Relaxed structures: HfZrNbN3

Biaxial strain was applied to HfZrNbN3 in the (10-10) plane. Positive strain is tensile. The atoms and the rest of the lattice relaxed, so that the only stress is the imposed one.

HfZrNbN3 (P3m1), unstable to distortion according to a learned potential, relaxed in PBE:
{"group": "P3m1", "cell": {"a": 3.202, "c": 15.611}, "sites": [["Hf", "1b", "1/3", "2/3", 0.2513], ["Hf", "1c", "2/3", "1/3", 0.9105], ["N", "1a", 0, 0, 0.3348], ["N", "1a", 0, 0, 0.8283], ["N", "1b", "1/3", "2/3", 0.5085], ["N", "1b", "1/3", "2/3", 0.9921], ["N", "1c", "2/3", "1/3", 0.1699], ["N", "1c", "2/3", "1/3", 0.6668], ["Nb", "1a", 0, 0, 0.5873], ["Nb", "1b", "1/3", "2/3", 0.7457], ["Zr", "1a", 0, 0, 0.0815], ["Zr", "1c", "2/3", "1/3", 0.4232]]}

HfZrNbN3 (P3m1), +1.2% biaxial strain in the (10-10) plane, relaxed in PBE:
{"group": "Cm", "cell": {"a": 5.49, "b": 3.241, "c": 15.799, "beta": 90.36}, "sites": [["Hf", "2a", 0, 0, 0.7487], ["Hf", "2a", 0.1673, 0.5, 0.0894], ["N", "2a", 0.0005, 0, 0.0081], ["N", "2a", 0.1665, 0.5, 0.3332], ["N", "2a", 0.1668, 0.5, 0.8299], ["N", "2a", 0.3329, 0, 0.6654], ["N", "2a", 0.3345, 0, 0.1715], ["N", "2a", 0.4989, 0.5, 0.4915], ["Nb", "2a", 0.002, 0, 0.2542], ["Nb", "2a", 0.3311, 0, 0.4128], ["Zr", "2a", 0.1659, 0.5, 0.5769], ["Zr", "2a", 0.3336, 0, 0.9184]]}

HfZrNbN3 (P3m1), +2.4% biaxial strain in the (10-10) plane, relaxed in PBE:
{"group": "Cm", "cell": {"a": 5.438, "b": 3.279, "c": 15.987, "beta": 90.67}, "sites": [["Hf", "2a", 0, 0, 0.7488], ["Hf", "2a", 0.168, 0.5, 0.0893], ["N", "2a", 0.0013, 0, 0.0083], ["N", "2a", 0.1664, 0.5, 0.3333], ["N", "2a", 0.1668, 0.5, 0.8296], ["N", "2a", 0.3324, 0, 0.6655], ["N", "2a", 0.3356, 0, 0.1712], ["N", "2a", 0.4977, 0.5, 0.4915], ["Nb", "2a", 0.0036, 0, 0.254], ["Nb", "2a", 0.3293, 0, 0.4132], ["Zr", "2a", 0.165, 0.5, 0.5769], ["Zr", "2a", 0.3339, 0, 0.9183]]}

HfZrNbN3 (P3m1), +3.6% biaxial strain in the (10-10) plane, relaxed in PBE:
{"group": "Cm", "cell": {"a": 5.389, "b": 3.318, "c": 16.174, "beta": 90.92}, "sites": [["Hf", "2a", 0, 0, 0.2511], ["Hf", "2a", 0.3312, 0, 0.9108], ["N", "2a", 0.0032, 0, 0.5082], ["N", "2a", 0.1635, 0.5, 0.8293], ["N", "2a", 0.168, 0.5, 0.3342], ["N", "2a", 0.3334, 0, 0.1708], ["N", "2a", 0.3336, 0, 0.6666], ["N", "2a", 0.4981, 0.5, 0.9915], ["Nb", "2a", 0.1716, 0.5, 0.5864], ["Nb", "2a", 0.4953, 0.5, 0.7464], ["Zr", "2a", 0.166, 0.5, 0.0817], ["Zr", "2a", 0.336, 0, 0.423]]}

HfZrNbN3 (P3m1), +3.6% biaxial strain in the (10-10) plane, other dimensions held, relaxed in PBE:
{"group": "Cm", "cell": {"a": 5.547, "b": 3.318, "c": 16.174, "beta": 90.0}, "sites": [["Hf", "2a", 0.0001, 0, 0.2513], ["Hf", "2a", 0.1677, 0.5, 0.9103], ["N", "2a", 0.0013, 0, 0.9907], ["N", "2a", 0.1665, 0.5, 0.6667], ["N", "2a", 0.1666, 0.5, 0.1712], ["N", "2a", 0.3327, 0, 0.3344], ["N", "2a", 0.3353, 0, 0.8288], ["N", "2a", 0.4978, 0.5, 0.5089], ["Nb", "2a", 0.0041, 0, 0.7452], ["Nb", "2a", 0.3291, 0, 0.5872], ["Zr", "2a", 0.1651, 0.5, 0.4236], ["Zr", "2a", 0.3338, 0, 0.0816]]}
